Computed properties of LaAuSi (I41md)

This crystal was modelled from LaNiSi (I41md) by replacing Ni by Au.

PBE: plane-wave DFT (VASP), gave the structure
SevenNet-0: machine-learned potential, relaxed for itself

Computing times, on virtual CPUs of a shared server
Method | k-points | One run
PBE (VASP) | 10×10×10 | 2.4 min on 4 CPUs
SevenNet-0 | n/a | under 1 s on 1 CPU
One run is the wall time to compute the 6-atom cell from scratch, at fixed geometry with those k-points, plus any analysis of its bands, orbitals and charges, which differs between methods.

The density of states is a broadened average over interpolated bands, and can be 20% or more from the value at the Fermi level itself.

data_LaAuSi
_symmetry_space_group_name_H-M 'I41md'
_symmetry_Int_Tables_number 109
_cell_length_a 4.312
_cell_length_b 4.312
_cell_length_c 15.152
_cell_angle_alpha 90
_cell_angle_beta 90
_cell_angle_gamma 90
loop_
_atom_site_label
_atom_site_fract_x
_atom_site_fract_y
_atom_site_fract_z
Si1 0 0 0.9183
Au1 0 0 0.0852
La1 0 0 0.5002

Property | Method and value
Formation energy (eV/atom) | PBE gives −0.851, SevenNet-0 gives −0.847
Volume per atom (Å³) | PBE gives 23.48, SevenNet-0 gives 23.51
Bulk modulus (GPa) | SevenNet-0 gives 89
Density of states at E_F (states/eV per atom) | PBE gives 0.73

It has no band gap in PBE.

At 0 K, SevenNet-0 finds no imaginary vibration in a supercell of 24 atoms.